Relaxed structures: Ti4Rh5Al

Films of Ti4Rh5Al with (110) faces were cut to different thicknesses. Each has the bulk's composition, and bare surfaces. The in-plane lattice was held at the bulk's, and all atoms relaxed.

Ti4Rh5Al (P4/mmm), relaxed in PBEsol:
{"group": "P4/mmm", "cell": {"a": 2.916, "c": 16.687}, "sites": [["Al", "1b", 0, 0, 0.5], ["Rh", "1c", 0.5, 0.5, 0], ["Rh", "2h", 0.5, 0.5, 0.204], ["Rh", "2h", 0.5, 0.5, 0.4059], ["Ti", "2g", 0, 0, 0.102], ["Ti", "2g", 0, 0, 0.3057]]}

The (110) surface of Ti4Rh5Al (P4/mmm), 4.1 Å film, relaxed in r2SCAN:
20
Lattice="16.7263 0 0 0 4.1536 0 0 0 15.0616" pbc="T T F"
Ti 1.714 2.077 6.462
Ti 5.142 2.077 6.457
Al 8.363 2.077 6.495
Ti 11.584 2.077 6.457
Ti 15.012 2.077 6.462
Rh 0 0 6.637
Rh 3.355 0 6.635
Rh 6.655 0 6.596
Rh 10.071 0 6.596
Rh 13.371 0 6.635
Rh 0 2.077 8.425
Rh 3.355 2.077 8.427
Rh 13.371 2.077 8.427
Rh 6.655 2.077 8.465
Rh 10.071 2.077 8.465
Ti 1.714 0 8.6
Ti 5.142 0 8.605
Al 8.363 0 8.567
Ti 11.584 0 8.605
Ti 15.012 0 8.6

The (110) surface of Ti4Rh5Al (P4/mmm), 4.1 Å film, relaxed in PBEsol:
20
Lattice="16.6869 0 0 0 4.1233 0 0 0 15.0616" pbc="T T F"
Al 8.343 2.062 6.449
Ti 1.719 2.062 6.477
Ti 5.143 2.062 6.455
Ti 11.544 2.062 6.455
Ti 14.968 2.062 6.477
Rh 0 0 6.649
Rh 3.381 0 6.645
Rh 6.663 0 6.605
Rh 10.024 0 6.605
Rh 13.306 0 6.645
Rh 0 2.062 8.412
Rh 3.381 2.062 8.416
Rh 13.306 2.062 8.416
Rh 6.663 2.062 8.457
Rh 10.024 2.062 8.457
Ti 1.719 0 8.584
Ti 5.143 0 8.607
Al 8.343 0 8.612
Ti 11.544 0 8.607
Ti 14.968 0 8.584

The (110) surface of Ti4Rh5Al (P4/mmm), 6.2 Å film, relaxed in r2SCAN:
30
Lattice="16.7263 0 0 0 4.1536 0 0 0 17.1233" pbc="T T F"
Ti 5.189 2.077 6.334
Ti 11.537 2.077 6.334
Ti 1.751 2.077 6.365
Al 8.363 2.077 6.395
Ti 14.975 2.077 6.365
Rh 0 0 6.638
Rh 3.433 0 6.621
Rh 6.764 0 6.611
Rh 9.962 0 6.611
Rh 13.294 0 6.621
Ti 1.683 0 8.562
Ti 5.065 0 8.562
Al 8.363 0 8.562
Ti 11.662 0 8.562
Ti 15.044 0 8.562
Rh 0 2.077 8.562
Rh 3.315 2.077 8.562
Rh 6.577 2.077 8.562
Rh 10.149 2.077 8.562
Rh 13.412 2.077 8.562
Rh 0 0 10.485
Rh 3.433 0 10.502
Rh 6.764 0 10.513
Rh 9.962 0 10.513
Rh 13.294 0 10.502
Al 8.363 2.077 10.728
Ti 1.751 2.077 10.758
Ti 5.189 2.077 10.79
Ti 11.537 2.077 10.79
Ti 14.975 2.077 10.758

The (110) surface of Ti4Rh5Al (P4/mmm), 6.2 Å film, relaxed in PBEsol:
30
Lattice="16.6869 0 0 0 4.1233 0 0 0 17.1233" pbc="T T F"
Ti 1.752 2.062 6.388
Ti 5.171 2.062 6.355
Al 8.343 2.062 6.389
Ti 11.516 2.062 6.355
Ti 14.935 2.062 6.388
Rh 0 0 6.65
Rh 3.415 0 6.633
Rh 6.738 0 6.62
Rh 9.949 0 6.62
Rh 13.272 0 6.633
Ti 1.677 0 8.562
Ti 5.053 0 8.562
Al 8.343 0 8.562
Ti 11.634 0 8.562
Ti 15.01 0 8.562
Rh 0 2.062 8.562
Rh 3.32 2.062 8.562
Rh 6.572 2.062 8.562
Rh 10.115 2.062 8.562
Rh 13.366 2.062 8.562
Rh 0 0 10.474
Rh 3.415 0 10.49
Rh 6.738 0 10.503
Rh 9.949 0 10.503
Rh 13.272 0 10.49
Ti 1.752 2.062 10.735
Al 8.343 2.062 10.735
Ti 14.935 2.062 10.735
Ti 5.171 2.062 10.768
Ti 11.516 2.062 10.768

The (110) surface of Ti4Rh5Al (P4/mmm), 8.2 Å film, relaxed in r2SCAN:
40
Lattice="16.7263 0 0 0 4.1536 0 0 0 19.1849" pbc="T T F"
Ti 5.215 2.077 6.268
Al 8.363 2.077 6.312
Ti 11.511 2.077 6.268
Ti 1.81 2.077 6.373
Ti 14.917 2.077 6.373
Rh 3.446 0 6.606
Rh 6.772 0 6.567
Rh 9.954 0 6.567
Rh 13.28 0 6.606
Rh 0 0 6.696
Ti 1.738 0 8.524
Ti 5.157 0 8.478
Ti 11.569 0 8.478
Ti 14.989 0 8.524
Rh 3.52 2.077 8.542
Rh 6.739 2.077 8.544
Rh 9.987 2.077 8.544
Rh 13.206 2.077 8.542
Al 8.363 0 8.555
Rh 0 2.077 8.596
Rh 0 0 10.589
Rh 3.52 0 10.643
Rh 6.739 0 10.641
Rh 9.987 0 10.641
Rh 13.206 0 10.643
Al 8.363 2.077 10.63
Ti 1.738 2.077 10.661
Ti 5.157 2.077 10.707
Ti 11.569 2.077 10.707
Ti 14.989 2.077 10.661
Rh 0 2.077 12.489
Rh 3.446 2.077 12.579
Rh 6.772 2.077 12.618
Rh 9.954 2.077 12.618
Rh 13.28 2.077 12.579
Ti 1.81 0 12.812
Ti 14.917 0 12.812
Ti 5.215 0 12.916
Al 8.363 0 12.873
Ti 11.511 0 12.916

The (110) surface of Ti4Rh5Al (P4/mmm), 8.2 Å film, relaxed in PBEsol:
40
Lattice="16.6869 0 0 0 4.1233 0 0 0 19.1849" pbc="T T F"
Ti 5.195 2.062 6.302
Al 8.343 2.062 6.295
Ti 11.492 2.062 6.302
Ti 1.736 2.062 6.479
Ti 14.951 2.062 6.479
Rh 3.456 0 6.631
Rh 6.766 0 6.574
Rh 9.921 0 6.574
Rh 13.231 0 6.631
Rh 0 0 6.689
Ti 5.158 0 8.49
Ti 11.529 0 8.49
Rh 3.555 2.062 8.549
Rh 6.732 2.062 8.543
Rh 9.954 2.062 8.543
Rh 13.132 2.062 8.549
Ti 1.756 0 8.564
Al 8.343 0 8.56
Ti 14.931 0 8.564
Rh 0 2.062 8.591
Rh 0 0 10.594
Rh 3.555 0 10.636
Rh 6.732 0 10.642
Rh 9.954 0 10.642
Rh 13.132 0 10.636
Ti 1.756 2.062 10.621
Al 8.343 2.062 10.625
Ti 14.931 2.062 10.621
Ti 5.158 2.062 10.695
Ti 11.529 2.062 10.695
Rh 0 2.062 12.496
Rh 3.456 2.062 12.554
Rh 6.766 2.062 12.611
Rh 9.921 2.062 12.611
Rh 13.231 2.062 12.554
Ti 1.736 0 12.706
Ti 14.951 0 12.706
Ti 5.195 0 12.883
Al 8.343 0 12.89
Ti 11.492 0 12.883
